Co2Sb2PS (Pm)

The starting structure is that of CoSbS (Pmn2_1), with half of the S replaced by P in one ordered arrangement.

How was it computed?
PBEsol: plane-wave DFT (VASP), gave the structure
PET-OMat-S: machine-learned potential, relaxed for itself

Computing times, on virtual CPUs of a shared server
Method | k-points | One run
PBEsol (VASP) | 8×12×7 | 3 min on 2 CPUs
TPSS (VASP) | 8×12×7 | 5.7 min on 4 CPUs
PET-OMat-S | n/a | under 1 s on 1 CPU
One run is the wall time to compute the 6-atom cell from scratch, at fixed geometry with those k-points, plus any analysis of its bands, orbitals and charges, which differs between methods.

The density of states is a broadened average over interpolated bands, and can be 20% or more from the value at the Fermi level itself. The properties listed below are for a state with no moment on Co. The formation energy's elemental references include orthorhombic P and the S8 molecule.

Where are the atoms?
Monoclinic, Pm (No. 6), with a = 4.851 Å, b = 3.440 Å, c = 5.835 Å, β = 90.4°
P 1a (0.462, 0, 0.646)
S 1b (0.541, 1/2, 0.139)
Co 1a (0.289, 0, 0.997), 1b (0.700, 1/2, 0.498)
Sb 1a (0.050, 0, 0.371), 1b (0.957, 1/2, 0.865)

What does the calculation predict?
Property | PBEsol | PET-OMat-S
Formation energy (eV/atom) | −0.416 | −0.309
Volume per atom (Å³) | 16.23 | 16.98
Bulk modulus (GPa) | n/a | 119
Density of states within 0.4 eV of E_F (states/eV per atom) | 0.30 | n/a

It has no band gap in PBEsol, and the states at the Fermi level are mainly Co d.

What is known of its stability?
At 0 K, PET-OMat-S finds no imaginary vibration in a supercell of 48 atoms.